Computed properties of Zn2Sn2P3As (C2)

The starting structure is that of ZnSnP2 (I-42d), with 1/4 of the P replaced by As in one ordered arrangement.

Structure relaxed by PBEsol in the program GPAW. Also run on that structure: the hybrid HSE06@PBE (GPAW) and PBEsol+U (VASP; U = 7.5 eV on Zn d).

Computing times, on virtual CPUs of a shared server
Method | k-points | One run
PBEsol (GPAW) | 5×5×5 | 4.4 min on 4 CPUs
PBEsol+U (VASP) | 5×5×5 | not given
GLLB-SC (GPAW) | 5×5×5 | 4.1 min on 2 CPUs
HSE06@PBE (GPAW) | 3×3×3 | 4.6 min on 2 CPUs
One run is the wall time to compute the 8-atom cell from scratch, at fixed geometry with those k-points, plus any analysis of its bands, orbitals and charges, which differs between methods.

The formation energy's elemental references include orthorhombic P.

The crystal is monoclinic (C2). Its primitive cell in extended XYZ format, in Å:
8
Lattice="-5.6939 2.8403 2.8337 -5.6939 2.8403 -2.8337 0.0008 -5.6805 0" pbc="T T T"
P -8.542 2.72 0.695
P -5.694 2.84 -2.271
P -2.845 -2.72 0.695
Zn -1.476 -1.36 -0.673
Zn -9.912 1.36 -0.673
As -5.694 0 0.88
Sn -7.123 -1.438 -0.743
Sn -4.264 1.438 -0.743

At 0 K, the machine-learned potential PET-MAD-S 1.6 finds no imaginary vibration in a supercell of 64 atoms.

Band gap (eV): PBEsol gives 0.56, HSE06@PBE gives 1.38, PBEsol+U gives 0.74
Formation energy (eV/atom): PBEsol gives −0.180
Volume per atom (Å³): PBEsol gives 22.91
Harmonic-mean electron mass (m_e): PBEsol gives 0.049, PBEsol+U gives 0.064
Harmonic-mean hole mass (m_e): PBEsol gives 0.14, PBEsol+U gives 0.15

In PBEsol the gap is direct; the valence edge is mainly P p and As p; the conduction edge is mainly P s, Sn s and Zn s.

A sample of this composition has been made, with a cell that fits I-42d (Ramirez et al., 2024).